Orthorhombic In3GaTe4 from first principles

The starting structure is that of InTe (Fm-3m), with 1/4 of the In replaced by Ga in one ordered arrangement.

Structure relaxed by r2SCAN in the program VASP. Relaxed separately: PBEsol (VASP) and the machine-learned potential PET-OMAD-S.

Computing times, on virtual CPUs of a shared Intel Xeon server
Method | k-points | One run
r2SCAN (VASP) | 9×7×5 | not given
r2SCAN (GPAW) | 9×7×5 | 3.2 min on 8 CPUs
PBEsol (VASP) | 9×7×5 | not given
revTPSS (VASP) | 9×7×5 | not given
PET-OMAD-S | n/a | under 1 s on 1 CPU
One run is the wall time to compute the 8-atom cell from scratch, at fixed geometry with those k-points, plus any analysis of its bands, orbitals and charges, which differs between methods.

The density of states is a broadened average over interpolated bands, and can be 20% or more from the value at the Fermi level itself. The k-mesh alone can make changes of about 3% in the density of states, so its trend here is hardly resolved.

Property | Method and value
Formation energy (eV/atom) | r2SCAN gives −0.343, PBEsol gives −0.263, PET-OMAD-S gives −0.272
Volume per atom (Å³) | r2SCAN gives 29.16, PBEsol gives 28.15, PET-OMAD-S gives 27.96
Bulk modulus (GPa) | PET-OMAD-S gives 47
Density of states at E_F (states/eV per atom) | r2SCAN gives 0.42, PBEsol gives 0.44

It has no band gap in r2SCAN, and the states at the Fermi level are mainly Te p and In s.

At 0 K, PET-OMAD-S finds no imaginary vibration in a supercell of 32 atoms.

The crystal is orthorhombic (Pmmm). Its primitive cell in extended XYZ format, in Å:
8
Lattice="0 0 4.3629 6.1427 0 0 0 8.7037 0" pbc="T T T"
Ga 0 4.352 0
In 0 0 0
In 3.071 6.497 2.181
In 3.071 2.207 2.181
Te 3.071 0 0
Te 0 6.498 2.181
Te 3.071 4.352 0
Te 0 2.206 2.181